Relaxed structures: TiW7

In TiW7, one W atom in 28 (site 2 of 3) was replaced by Cr, Hf or Re. All runs used one cell of 32 atoms, in which the atoms and the lattice relaxed.

TiW7 (P-4m2), relaxed in r2SCAN:
{"group": "P-4m2", "cell": {"a": 5.064, "c": 5.022}, "sites": [["Ti", "1b", 0.5, 0.5, 0], ["W", "1c", 0.5, 0.5, 0.5], ["W", "2g", 0, 0.5, 0.2529], ["W", "4j", 0, 0.2504, 0.7534]]}

TiW7 (P-4m2), relaxed in HSE12s:
{"group": "P-4m2", "cell": {"a": 5.045, "c": 5.009}, "sites": [["Ti", "1b", 0.5, 0.5, 0], ["W", "1c", 0.5, 0.5, 0.5], ["W", "2g", 0, 0.5, 0.2527], ["W", "4j", 0, 0.2504, 0.7534]]}

TiW7 (P-4m2), relaxed in HSE06:
{"group": "P-4m2", "cell": {"a": 5.052, "c": 5.014}, "sites": [["Ti", "1b", 0.5, 0.5, 0], ["W", "1c", 0.5, 0.5, 0.5], ["W", "2g", 0, 0.5, 0.2528], ["W", "4j", 0, 0.2504, 0.7535]]}

Cr substituting for W (site 2 of 3) in TiW7 (P-4m2), 1 in 28, relaxed in r2SCAN:
{"group": "I-4m2", "cell": {"a": 10.116, "c": 10.0}, "sites": [["Cr", "2d", 0, 0.5, 0.75], ["Ti", "2a", 0, 0, 0], ["Ti", "2b", 0, 0, 0.5], ["Ti", "4f", 0, 0.5, 0.5096], ["W", "2c", 0, 0.5, 0.25], ["W", "4e", 0, 0, 0.2508], ["W", "8i", 0, 0.2513, 0.1264], ["W", "8i", 0, 0.2518, 0.628], ["W", "16j", 0.1246, 0.2503, 0.3771], ["W", "16j", 0.1249, 0.25, 0.8766]]}

Cr substituting for W (site 2 of 3) in TiW7 (P-4m2), 1 in 28, relaxed in PBEsol:
{"group": "I-4m2", "cell": {"a": 10.074, "c": 9.94}, "sites": [["Cr", "2d", 0, 0.5, 0.75], ["Ti", "2a", 0, 0, 0], ["Ti", "2b", 0, 0, 0.5], ["Ti", "4f", 0, 0.5, 0.5093], ["W", "2c", 0, 0.5, 0.25], ["W", "4e", 0, 0, 0.2507], ["W", "8i", 0, 0.2511, 0.1264], ["W", "8i", 0, 0.2518, 0.6279], ["W", "16j", 0.1247, 0.2502, 0.3772], ["W", "16j", 0.1249, 0.2501, 0.8767]]}

Cr substituting for W (site 2 of 3) in TiW7 (P-4m2), 1 in 28, relaxed in HSE12s:
{"group": "I-4m2", "cell": {"a": 10.079, "c": 9.975}, "sites": [["Cr", "2d", 0, 0.5, 0.75], ["Ti", "2a", 0, 0, 0], ["Ti", "2b", 0, 0, 0.5], ["Ti", "4f", 0, 0.5, 0.5129], ["W", "2c", 0, 0.5, 0.25], ["W", "4e", 0, 0, 0.251], ["W", "8i", 0, 0.2519, 0.6279], ["W", "8i", 0, 0.2522, 0.1262], ["W", "16j", 0.1245, 0.2505, 0.3771], ["W", "16j", 0.1251, 0.25, 0.8764]]}

Cr substituting for W (site 2 of 3) in TiW7 (P-4m2), 1 in 28, relaxed in HSE06:
{"group": "I-4m2", "cell": {"a": 10.092, "c": 9.984}, "sites": [["Cr", "2d", 0, 0.5, 0.75], ["Ti", "2a", 0, 0, 0], ["Ti", "2b", 0, 0, 0.5], ["Ti", "4f", 0, 0.5, 0.5138], ["W", "2c", 0, 0.5, 0.25], ["W", "4e", 0, 0, 0.251], ["W", "8i", 0, 0.2516, 0.628], ["W", "8i", 0, 0.2523, 0.1261], ["W", "16j", 0.1244, 0.2506, 0.3773], ["W", "16j", 0.1251, 0.2497, 0.8765]]}

Hf substituting for W (site 2 of 3) in TiW7 (P-4m2), 1 in 28, relaxed in r2SCAN:
{"group": "I-4m2", "cell": {"a": 10.156, "c": 10.072}, "sites": [["Hf", "2d", 0, 0.5, 0.75], ["Ti", "2a", 0, 0, 0], ["Ti", "2b", 0, 0, 0.5], ["Ti", "4f", 0, 0.5, 0.0082], ["W", "2c", 0, 0.5, 0.25], ["W", "4e", 0, 0, 0.2494], ["W", "8i", 0, 0.2464, 0.6247], ["W", "8i", 0, 0.2492, 0.1263], ["W", "16j", 0.1248, 0.2495, 0.876], ["W", "16j", 0.1251, 0.2501, 0.376]]}

Hf substituting for W (site 2 of 3) in TiW7 (P-4m2), 1 in 28, relaxed in PBEsol:
{"group": "I-4m2", "cell": {"a": 10.112, "c": 10.012}, "sites": [["Hf", "2d", 0, 0.5, 0.75], ["Ti", "2a", 0, 0, 0], ["Ti", "2b", 0, 0, 0.5], ["Ti", "4f", 0, 0.5, 0.0075], ["W", "2c", 0, 0.5, 0.25], ["W", "4e", 0, 0, 0.2494], ["W", "8i", 0, 0.2465, 0.6248], ["W", "8i", 0, 0.2493, 0.1262], ["W", "16j", 0.1249, 0.2493, 0.876], ["W", "16j", 0.1251, 0.2502, 0.3761]]}

Hf substituting for W (site 2 of 3) in TiW7 (P-4m2), 1 in 28, relaxed in HSE12s:
{"group": "I-4m2", "cell": {"a": 10.123, "c": 10.048}, "sites": [["Hf", "2d", 0, 0.5, 0.75], ["Ti", "2a", 0, 0, 0], ["Ti", "2b", 0, 0, 0.5], ["Ti", "4f", 0, 0.5, 0.0097], ["W", "2c", 0, 0.5, 0.25], ["W", "4e", 0, 0, 0.2494], ["W", "8i", 0, 0.2462, 0.6248], ["W", "8i", 0, 0.249, 0.1264], ["W", "16j", 0.1247, 0.2497, 0.8761], ["W", "16j", 0.1251, 0.2499, 0.376]]}

Hf substituting for W (site 2 of 3) in TiW7 (P-4m2), 1 in 28, relaxed in HSE06:
{"group": "I-4m2", "cell": {"a": 10.137, "c": 10.055}, "sites": [["Hf", "2d", 0, 0.5, 0.75], ["Ti", "2a", 0, 0, 0], ["Ti", "2b", 0, 0, 0.5], ["Ti", "4f", 0, 0.5, 0.0094], ["W", "2c", 0, 0.5, 0.25], ["W", "4e", 0, 0, 0.2495], ["W", "8i", 0, 0.2462, 0.6248], ["W", "8i", 0, 0.249, 0.1264], ["W", "16j", 0.1247, 0.2497, 0.8761], ["W", "16j", 0.1251, 0.25, 0.3761]]}

Re substituting for W (site 2 of 3) in TiW7 (P-4m2), 1 in 28, relaxed in r2SCAN:
{"group": "I-4m2", "cell": {"a": 10.119, "c": 10.036}, "sites": [["Re", "2d", 0, 0.5, 0.75], ["Ti", "2a", 0, 0, 0], ["Ti", "2b", 0, 0, 0.5], ["Ti", "4f", 0, 0.5, 0.5031], ["W", "2c", 0, 0.5, 0.25], ["W", "4e", 0, 0, 0.2507], ["W", "8i", 0, 0.2504, 0.1266], ["W", "8i", 0, 0.251, 0.6273], ["W", "16j", 0.1247, 0.2498, 0.3771], ["W", "16j", 0.1249, 0.2496, 0.8772]]}

Re substituting for W (site 2 of 3) in TiW7 (P-4m2), 1 in 28, relaxed in PBEsol:
{"group": "I-4m2", "cell": {"a": 10.078, "c": 9.978}, "sites": [["Re", "2d", 0, 0.5, 0.75], ["Ti", "2a", 0, 0, 0], ["Ti", "2b", 0, 0, 0.5], ["Ti", "4f", 0, 0.5, 0.5025], ["W", "2c", 0, 0.5, 0.25], ["W", "4e", 0, 0, 0.2507], ["W", "8i", 0, 0.2503, 0.1267], ["W", "8i", 0, 0.2512, 0.6273], ["W", "16j", 0.1248, 0.2498, 0.3771], ["W", "16j", 0.1249, 0.2498, 0.8773]]}

Re substituting for W (site 2 of 3) in TiW7 (P-4m2), 1 in 28, relaxed in HSE12s:
{"group": "I-4m2", "cell": {"a": 10.079, "c": 10.011}, "sites": [["Re", "2d", 0, 0.5, 0.75], ["Ti", "2a", 0, 0, 0], ["Ti", "2b", 0, 0, 0.5], ["Ti", "4f", 0, 0.5, 0.5048], ["W", "2c", 0, 0.5, 0.25], ["W", "4e", 0, 0, 0.2509], ["W", "8i", 0, 0.2509, 0.6273], ["W", "8i", 0, 0.2509, 0.1265], ["W", "16j", 0.1246, 0.25, 0.3772], ["W", "16j", 0.1249, 0.2495, 0.8772]]}

Re substituting for W (site 2 of 3) in TiW7 (P-4m2), 1 in 28, relaxed in HSE06:
{"group": "I-4m2", "cell": {"a": 10.093, "c": 10.022}, "sites": [["Re", "2d", 0, 0.5, 0.75], ["Ti", "2a", 0, 0, 0], ["Ti", "2b", 0, 0, 0.5], ["Ti", "4f", 0, 0.5, 0.5046], ["W", "2c", 0, 0.5, 0.25], ["W", "4e", 0, 0, 0.2508], ["W", "8i", 0, 0.2508, 0.6273], ["W", "8i", 0, 0.2508, 0.1265], ["W", "16j", 0.1246, 0.25, 0.3773], ["W", "16j", 0.1249, 0.2495, 0.8773]]}
